Crystal record: CaMnGa3 (P4/mmm)

The starting structure is that of HoRuGa3 (Pm-3m), with Ru replaced by Mn, and Ho replaced by Ca.

VASP relaxed the atoms and the lattice in PBE, with PBE PAW potentials (Ca_pv, Mn_pv, Ga_d), a 520 eV cutoff, Gaussian smearing of 0.1 eV and 4×4×4 k-points along the computed cell's own vectors. The spins are collinear and spin–orbit coupling is left out, so no moment has an orbital part. An atom's moment is the part within a sphere round it, so the atoms' moments needn't add up to the cell's. In a test, such moments on V to Ni lay typically 0.2 to 0.4 μB from measured ordered moments. In a test, a search of spin orders like the one below ended with antiparallel spins for three in four known antiferromagnets, and with parallel ones for seven in eight ferromagnets.

Computing times, on virtual CPUs of a shared Intel Xeon server
Method | k-points | Work | Runs | Total CPU time
PBE (VASP) | 4×4×4 | 1 cell of 15 atoms, relaxed | 6 | 90 min
A total includes any relaxation, mostly from another method's geometry, and further runs for band edges, spin states, other properties or references, whose cells and meshes can differ.

The relaxed crystal lies within 0.1 Å of the higher symmetry Pm-3m. In a test of crystals so near a higher symmetry, about one in twenty had stopped over 1 meV per atom short of its minimum. The PBE formation energy is against the pure elements, each relaxed by the same method, and has no fitted corrections. In a test on known compounds, such values lay typically 0.05 eV per atom from measured enthalpies, and over 0.18 in one case of ten. It doesn't show whether the crystal is stable against other compounds.

The crystal is tetragonal, P4/mmm (No. 123), with a = 6.532 Å, c = 6.608 Å. These and the sites are of the conventional cell, and the computed one has 15 atoms.

Element | Site | Position | Spin moment in PBE (μB)
Ca | 2e | 0, 1/2, 1/2 | −0.04
Ca | 1c | 1/2, 1/2, 0 | 0.04
Mn | 2f | 0, 1/2, 0 | 3.15
Mn | 1b | 0, 0, 1/2 | −3.24
Ga | 1d | 1/2, 1/2, 1/2 | 0.00
Ga | 8r | 0.2067, 0.2067, 0.2073 | −0.02

Property | Method and value
Net spin moment of the 15-atom cell | PBE gives 2.90 μB
Formation energy | PBE gives −0.252 eV/atom
Volume | PBE gives 18.80 Å³ per atom

In PBE the state given has antiparallel spins that don't cancel, and no gap or one of under 0.1 eV. Its spins started with sizes of 4 μB on Mn. The crystal was first relaxed from a start with parallel spins, and one other pattern of signs was then tried at that geometry. That lay 104 meV per atom of Mn below the first state, so it was relaxed in its turn and is the one given. The first had parallel spins, with a net moment of 9.54 μB for this cell. An order that wasn't tried may lie lower. The relaxation kept the symmetry of the atoms and their starting spins. Any distortions of under 0.02 Å were then averaged out. The crystal started in the space group Pm-3m and ended in P4/mmm. That change may belong to this one state at 0 K, and need not be seen in a sample.